Relaxed structures: SrMgNi2Si2

Superlattices of SrMgNi2Si2 and SrMgPd2Si2 were built with (11-20) interfaces. Each has n planes of Ni and then n of Pd, and n was varied. Indices refer to the conventional cell of the ordered crystal (P-3m1). Each stands free: its atoms and lattice relaxed, so the two kinds of layer share one in-plane lattice. The two pure crystals are given unstrained, in the same structure.

SrMgNiPdSi2 (P2/m), 1 + 1 superlattice, relaxed in PBEsol (VASP):
{"group": "P2/m", "cell": {"a": 7.184, "b": 4.175, "c": 7.237, "beta": 90.21}, "sites": [["Mg", "1d", 0.5, 0, 0], ["Mg", "1h", 0.5, 0.5, 0.5], ["Ni", "2n", 0.3571, 0.5, 0.8334], ["Pd", "2m", 0.3321, 0, 0.3345], ["Si", "2m", 0.3041, 0, 0.6796], ["Si", "2n", 0.3066, 0.5, 0.1517], ["Sr", "1a", 0, 0, 0], ["Sr", "1f", 0, 0.5, 0.5]]}

SrMgNiPdSi2 (P2/c), 2 + 2 superlattice, relaxed in PBEsol (VASP):
{"group": "P2/c", "cell": {"a": 7.176, "b": 8.359, "c": 7.239, "beta": 90.1}, "sites": [["Mg", "2f", 0.5, 0.1266, 0.75], ["Mg", "2f", 0.5, 0.3758, 0.25], ["Ni", "4g", 0.3608, 0.1226, 0.085], ["Pd", "4g", 0.3329, 0.3739, 0.583], ["Si", "4g", 0.3011, 0.3642, 0.9232], ["Si", "4g", 0.3074, 0.1161, 0.4104], ["Sr", "2e", 0, 0.1217, 0.75], ["Sr", "2e", 0, 0.3731, 0.25]]}
